Relaxed structures: Ba2ZrTiO6

Biaxial strain was applied to Ba2ZrTiO6 in the (100) plane. Positive strain is tensile. Indices refer to the conventional cell of the ordered crystal (P4/mmm). On the cubic axes of the simpler crystal in which Ti and Zr aren't told apart, (100) is of the type {110}. The atoms and the rest of the lattice relaxed, so that the only stress is the imposed one.

Ba2ZrTiO6 (P4/mmm), +1% biaxial strain in the (100) plane, relaxed in PBE (VASP):
{"group": "Pmmm", "cell": {"a": 4.201, "b": 5.796, "c": 5.889}, "sites": [["Ba", "1c", 0, 0, 0.5], ["Ba", "1e", 0, 0.5, 0], ["O", "1a", 0, 0, 0], ["O", "1g", 0, 0.5, 0.5], ["O", "4v", 0.5, 0.2575, 0.2579], ["Ti", "1h", 0.5, 0.5, 0.5], ["Zr", "1b", 0.5, 0, 0]]}

Ba2ZrTiO6 (P4/mmm), +2% biaxial strain in the (100) plane, relaxed in PBE (VASP):
{"group": "Pmmm", "cell": {"a": 4.243, "b": 5.762, "c": 5.947}, "sites": [["Ba", "1c", 0, 0, 0.5], ["Ba", "1e", 0, 0.5, 0], ["O", "1a", 0, 0, 0], ["O", "1g", 0, 0.5, 0.5], ["O", "4v", 0.5, 0.2573, 0.258], ["Ti", "1h", 0.5, 0.5, 0.5], ["Zr", "1b", 0.5, 0, 0]]}

Ba2ZrTiO6 (P4/mmm), +3% biaxial strain in the (100) plane, relaxed in PBE (VASP):
{"group": "Pmmm", "cell": {"a": 4.285, "b": 5.729, "c": 6.005}, "sites": [["Ba", "1c", 0, 0, 0.5], ["Ba", "1e", 0, 0.5, 0], ["O", "1a", 0, 0, 0], ["O", "1g", 0, 0.5, 0.5], ["O", "4v", 0.5, 0.2571, 0.2582], ["Ti", "1h", 0.5, 0.5, 0.5], ["Zr", "1b", 0.5, 0, 0]]}

Ba2ZrTiO6 (P4/mmm), +3% biaxial strain in the (100) plane, other dimensions held, relaxed in PBE (VASP):
{"group": "Pmmm", "cell": {"a": 4.285, "b": 5.83, "c": 6.005}, "sites": [["Ba", "1c", 0, 0, 0.5], ["Ba", "1e", 0, 0.5, 0], ["O", "1a", 0, 0, 0], ["O", "1g", 0, 0.5, 0.5], ["O", "4v", 0.5, 0.2572, 0.2578], ["Ti", "1h", 0.5, 0.5, 0.5], ["Zr", "1b", 0.5, 0, 0]]}
